Relaxed structures: ZnGeN2

Films of ZnGeN2 with (110) faces were cut to different thicknesses. Each has the bulk's composition, and bare surfaces. Indices refer to the conventional cell of the ordered crystal (I-42d). The in-plane lattice was held at the bulk's, and all atoms relaxed.

ZnGeN2 (I-42d), relaxed in HSE06 (VASP):
{"group": "I-42d", "cell": {"a": 4.56, "c": 8.735}, "sites": [["Ge", "4b", 0, 0, 0.5], ["N", "8d", 0.2148, 0.75, 0.625], ["Zn", "4a", 0, 0, 0]]}

The (110) surface of ZnGeN2 (I-42d), 4.8 Å film, relaxed in HSE06 (VASP):
12
Lattice="5.4296 0.019 0 -1.6164 5.1834 0 0 0 16.4082" pbc="T T F"
N 1.725 0.677 6.404
Zn 2.053 2.527 6.65
N 3.777 3.412 6.705
Ge -1.429 5.168 6.811
N 4.514 0.796 8.051
Zn 2.668 0.044 8.204
Ge 4.583 2.639 8.204
N 0.89 3.241 8.357
Ge 1.978 2.428 9.598
N 3.603 3.175 9.704
Zn -1.501 5.067 9.759
N 1.781 0.752 10.005

The (110) surface of ZnGeN2 (I-42d), 4.8 Å film, relaxed in PBEsol (VASP):
12
Lattice="5.4338 0 0 -1.6358 5.1817 0 0 0 16.4082" pbc="T T F"
N 1.74 0.67 6.407
Zn 2.046 2.509 6.699
N 3.766 3.373 6.681
Ge -1.46 5.163 6.794
N 4.498 0.764 8.065
Zn 2.648 0.051 8.204
Ge 4.574 2.621 8.204
N 0.889 3.253 8.343
Ge 1.97 2.429 9.614
N 3.615 3.165 9.727
Zn -1.513 5.067 9.709
N 1.784 0.73 10.001

The (110) surface of ZnGeN2 (I-42d), 4.8 Å film, relaxed in r2SCAN (VASP):
12
Lattice="5.4356 0.011 0 -1.6258 5.1868 0 0 0 16.4082" pbc="T T F"
N 1.739 0.672 6.411
Zn 2.048 2.522 6.677
N 3.774 3.393 6.688
Ge -1.45 5.171 6.786
N 4.511 0.78 8.06
Zn 2.661 0.047 8.204
Ge 4.582 2.635 8.204
N 0.894 3.249 8.348
Ge 1.973 2.436 9.622
N 3.615 3.177 9.72
Zn -1.51 5.074 9.731
N 1.788 0.738 9.997

The (110) surface of ZnGeN2 (I-42d), 6.4 Å film, relaxed in HSE06 (VASP):
16
Lattice="5.4296 0.019 0 -1.6164 5.1834 0 0 0 18.0143" pbc="T T F"
N 1.72 0.636 6.388
Zn 2.02 2.49 6.708
N 3.75 3.39 6.721
Ge -1.427 5.138 6.853
N 4.52 0.781 8.072
Zn 1.07 5.171 8.059
Ge 4.587 2.631 8.181
N 0.919 3.173 8.304
N 3.634 3.182 9.71
Ge 1.872 2.622 9.833
N 1.805 0.772 9.943
Zn 3.784 5.181 9.955
Ge 1.288 5.148 11.162
Zn -0.694 2.481 11.306
N 1.035 3.38 11.293
N 4.435 0.645 11.626

The (110) surface of ZnGeN2 (I-42d), 6.4 Å film, relaxed in PBEsol (VASP):
16
Lattice="5.4338 0 0 -1.6358 5.1817 0 0 0 18.0143" pbc="T T F"
N 1.74 0.631 6.391
Zn 2.02 2.473 6.747
N 3.743 3.355 6.697
Ge -1.449 5.136 6.853
N 4.508 0.753 8.095
Zn 1.035 5.17 8.071
Ge 4.579 2.615 8.178
N 0.914 3.185 8.295
N 3.631 3.185 9.72
Ge 1.862 2.615 9.836
N 1.791 0.753 9.919
Zn 3.752 5.17 9.943
Ge 1.268 5.136 11.161
Zn -0.696 2.473 11.267
N 1.026 3.355 11.317
N 4.457 0.631 11.623

The (110) surface of ZnGeN2 (I-42d), 6.4 Å film, relaxed in r2SCAN (VASP):
16
Lattice="5.4356 0.011 0 -1.6258 5.1868 0 0 0 18.0143" pbc="T T F"
N 1.736 0.635 6.389
Zn 2.022 2.487 6.725
N 3.751 3.374 6.701
Ge -1.442 5.144 6.837
N 4.517 0.766 8.084
Zn 1.054 5.174 8.062
Ge 4.586 2.627 8.177
N 0.919 3.182 8.298
N 3.637 3.188 9.717
Ge 1.868 2.622 9.837
N 1.799 0.761 9.93
Zn 3.772 5.18 9.953
Ge 1.276 5.15 11.177
Zn -0.695 2.482 11.289
N 1.033 3.369 11.313
N 4.454 0.641 11.625

The (110) surface of ZnGeN2 (I-42d), 8.0 Å film, relaxed in HSE06 (VASP):
20
Lattice="5.4296 0.019 0 -1.6164 5.1834 0 0 0 19.6205" pbc="T T F"
N 1.756 0.65 6.375
Zn 2.037 2.507 6.707
N 3.77 3.402 6.728
Ge -1.391 5.15 6.826
Zn 2.698 0.023 8.108
N 4.552 0.796 8.057
Ge 4.602 2.648 8.197
N 0.932 3.192 8.308
N 3.652 3.185 9.725
Zn 5.404 0.038 9.81
Ge 1.879 2.622 9.81
N 1.875 0.761 9.896
N 1.05 3.353 11.312
Ge 2.673 0.017 11.423
Zn 4.604 2.623 11.513
N 4.424 0.622 11.563
Ge -1.517 4.978 12.795
N 1.704 0.583 12.892
Zn 2.036 2.505 12.913
N 3.723 3.332 13.245

The (110) surface of ZnGeN2 (I-42d), 8.0 Å film, relaxed in PBEsol (VASP):
20
Lattice="5.4338 0 0 -1.6358 5.1817 0 0 0 19.6205" pbc="T T F"
N 1.775 0.639 6.375
Zn 2.035 2.482 6.749
N 3.76 3.363 6.713
Ge -1.411 5.143 6.832
Zn 2.686 0.019 8.11
N 4.538 0.765 8.082
Ge 4.59 2.628 8.203
N 0.924 3.201 8.299
N 3.647 3.183 9.743
Zn 5.403 0.022 9.81
Ge 1.865 2.616 9.81
N 1.86 0.746 9.878
N 1.024 3.337 11.322
Ge 2.673 0.013 11.417
N 4.435 0.624 11.539
Zn 4.588 2.614 11.51
Ge -1.532 4.979 12.789
N 1.723 0.584 12.907
Zn 2.044 2.494 12.872
N 3.723 3.296 13.245

The (110) surface of ZnGeN2 (I-42d), 8.0 Å film, relaxed in r2SCAN (VASP):
20
Lattice="5.4356 0.011 0 -1.6258 5.1868 0 0 0 19.6205" pbc="T T F"
N 1.773 0.644 6.377
Zn 2.034 2.499 6.726
N 3.768 3.383 6.711
Ge -1.404 5.151 6.812
Zn 2.693 0.021 8.11
N 4.548 0.779 8.069
Ge 4.598 2.641 8.196
N 0.929 3.2 8.3
N 3.653 3.189 9.733
Zn 5.408 0.031 9.81
Ge 1.873 2.622 9.81
N 1.868 0.754 9.887
N 1.038 3.348 11.32
Ge 2.676 0.018 11.425
Zn 4.601 2.624 11.51
N 4.436 0.626 11.551
Ge -1.525 4.986 12.808
N 1.718 0.587 12.909
Zn 2.039 2.505 12.895
N 3.73 3.313 13.244

The (110) surface of ZnGeN2 (I-42d), 9.6 Å film, relaxed in HSE06 (VASP):
24
Lattice="5.4296 0.019 0 -1.6164 5.1834 0 0 0 21.2266" pbc="T T F"
N 1.753 0.631 6.381
Zn 2.031 2.49 6.71
N 3.766 3.382 6.717
Ge -1.396 5.129 6.823
N 4.547 0.774 8.049
Zn 1.076 5.191 8.11
Ge 4.6 2.623 8.178
N 0.925 3.177 8.313
N 3.642 3.166 9.701
Ge 1.868 2.612 9.823
Zn 3.78 5.198 9.828
N 1.863 0.754 9.902
N 1.055 3.346 11.325
Ge 2.676 0.02 11.404
Zn 4.588 2.607 11.399
N 4.45 0.574 11.526
N 1.733 0.585 12.913
Ge 5.408 0.031 13.048
Zn 1.884 2.599 13.116
N 3.739 3.366 13.177
Ge -0.588 2.537 14.404
N 4.574 0.79 14.51
Zn 1.223 5.081 14.516
N 0.944 3.223 14.845

The (110) surface of ZnGeN2 (I-42d), 9.6 Å film, relaxed in PBEsol (VASP):
24
Lattice="5.4338 0 0 -1.6358 5.1817 0 0 0 21.2266" pbc="T T F"
N 1.774 0.624 6.382
N 3.758 3.344 6.705
Zn 2.032 2.467 6.756
Ge -1.414 5.125 6.83
Zn 2.683 0.005 8.114
N 4.536 0.744 8.074
Ge 4.592 2.604 8.187
N 0.921 3.187 8.309
N 3.64 3.164 9.722
Zn 5.396 0 9.823
Ge 1.857 2.608 9.83
N 1.849 0.74 9.885
N 1.031 3.331 11.342
Ge 2.675 0.018 11.397
Zn 4.578 2.59 11.403
N 4.458 0.573 11.504
N 1.739 0.596 12.917
Ge 5.41 0.013 13.039
Zn 1.865 2.596 13.113
N 3.718 3.335 13.153
Ge -0.596 2.534 14.396
N 4.576 0.753 14.521
Zn 1.214 5.058 14.47
N 0.956 3.215 14.844

The (110) surface of ZnGeN2 (I-42d), 9.6 Å film, relaxed in r2SCAN (VASP):
24
Lattice="5.4356 0.011 0 -1.6258 5.1868 0 0 0 21.2266" pbc="T T F"
N 1.77 0.631 6.379
Zn 2.032 2.486 6.732
N 3.767 3.365 6.703
Ge -1.406 5.134 6.811
N 4.545 0.758 8.061
Zn 1.063 5.191 8.104
Ge 4.599 2.617 8.18
N 0.925 3.186 8.308
N 3.645 3.17 9.713
Ge 1.864 2.613 9.827
Zn 3.773 5.194 9.823
N 1.856 0.746 9.889
N 1.044 3.339 11.338
Ge 2.677 0.02 11.399
Zn 4.586 2.601 11.403
N 4.458 0.576 11.514
N 1.738 0.592 12.918
Ge 5.412 0.024 13.047
Zn 1.876 2.598 13.122
N 3.732 3.352 13.166
Ge -0.593 2.54 14.416
N 4.58 0.772 14.524
Zn 1.219 5.079 14.494
N 0.958 3.224 14.847
